Hexagonal BaNi9As5 from first principles

The starting structure is Materials Project mp-540991.

Method
VASP relaxed the atoms and the lattice in PBE, with PBE PAW potentials (Ni_pv, As, Ba_sv_GW), a 520 eV cutoff, Gaussian smearing of 0.1 eV and 5×5×3 k-points along the computed cell's own vectors. The spins are collinear and spin–orbit coupling is left out, so no moment has an orbital part. An atom's moment is the part within a sphere round it, so the atoms' moments needn't add up to the cell's.

Computing times, on virtual CPUs of a shared Intel Xeon server
Method | k-points | Work | Runs | Total CPU time
PBE (VASP) | 5×5×3 | 1 cell of 30 atoms, relaxed | 3 | 3.1 h
A total includes any relaxation, mostly from another method's geometry, and further runs for band edges, spin states, other properties or references, whose cells and meshes can differ.

The PBE formation energy is against the pure elements, each relaxed by the same method, and has no fitted corrections. In a test on known compounds, such values lay typically 0.05 eV per atom from measured enthalpies, and over 0.18 in one case of ten. It doesn't show whether the crystal is stable against other compounds.

Structure
The crystal is hexagonal (P63/mmc). Its 30-atom cell in fractional coordinates:
a, b, c = 6.75, 6.75, 11.304 Å; α, β, γ = 90°, 90°, 120°
Ni 0.4645 0.9289 0.6064
Ni 0.5355 0.4645 0.1064
Ni 0.9289 0.4645 0.1064
Ni 0.0711 0.5355 0.6064
Ni 0.4645 0.5355 0.6064
Ni 0.5355 0.4645 0.3936
Ni 0.9289 0.4645 0.3936
Ni 0.5355 0.0711 0.1064
Ni 0.5355 0.0711 0.3936
Ni 0.4645 0.9289 0.8936
Ni 0.4645 0.5355 0.8936
Ni 0.0711 0.5355 0.8936
Ni 0.7911 0.5822 0.75
Ni 0.2089 0.7911 0.25
Ni 0.5822 0.7911 0.25
Ni 0.4178 0.2089 0.75
Ni 0.7911 0.2089 0.75
Ni 0.2089 0.4178 0.25
As 0.1726 0.3452 0.75
As 0.8274 0.1726 0.25
As 0.3452 0.1726 0.25
As 0.6548 0.8274 0.75
As 0.1726 0.8274 0.75
As 0.8274 0.6548 0.25
As 0.6667 0.3333 0.5609
As 0.3333 0.6667 0.0609
As 0.3333 0.6667 0.4391
As 0.6667 0.3333 0.9391
Ba 0 0 0.5
Ba 0 0 0

Spin moments in μB, in the same order of atoms:
PBE: 0.00 0.00 0.00 0.00 0.00 0.00 0.00 0.00 0.00 0.00 0.00 0.00 0.00 0.00 0.00 0.00 0.00 0.00 0.00 0.00 0.00 0.00 0.00 0.00 0.00 0.00 0.00 0.00 0.00 0.00

Results
Net spin moment of the 30-atom cell: PBE gives 0.00 μB
Formation energy: PBE gives −0.461 eV/atom
Volume: PBE gives 14.87 Å³ per atom

In PBE the state given has no atom with a moment of 0.1 μB or more, and no gap or one of under 0.1 eV. Its spins started with sizes of 1.5 μB on Ni. The crystal was relaxed from a start with parallel spins. No antiparallel start was tried, and one might keep its moments. The relaxation kept the symmetry of the atoms and their starting spins. Any distortions of under 0.02 Å were then averaged out.